Relaxed structures: Mo6AlSi

One point defect at a time was put into Mo6AlSi: Al vacancy; Mo-on-Al antisite. The perfect cell has 32 atoms. Its lattice was held, and the atoms relaxed.

Mo6AlSi (Pm-3), relaxed in PBE (VASP):
{"group": "Pm-3", "cell": {"a": 4.938}, "sites": [["Al", "1b", 0.5, 0.5, 0.5], ["Mo", "6g", 0, 0.2481, 0.5], ["Si", "1a", 0, 0, 0]]}

A neutral Al vacancy in Mo6AlSi (Pm-3), 32-atom cell, relaxed in PBE (VASP):
{"group": "Im-3", "cell": {"a": 9.876}, "sites": [["Al", "6b", 0, 0, 0.5], ["Mo", "24g", 0, 0.2454, 0.1242], ["Mo", "24g", 0, 0.2502, 0.3736], ["Si", "8c", 0.25, 0.25, 0.25]]}

A neutral Mo-on-Al antisite in Mo6AlSi (Pm-3), 32-atom cell, relaxed in PBE (VASP):
{"group": "Im-3", "cell": {"a": 9.876}, "sites": [["Al", "6b", 0, 0, 0.5], ["Mo", "2a", 0, 0, 0], ["Mo", "24g", 0, 0.2482, 0.3738], ["Mo", "24g", 0, 0.2515, 0.1264], ["Si", "8c", 0.25, 0.25, 0.25]]}
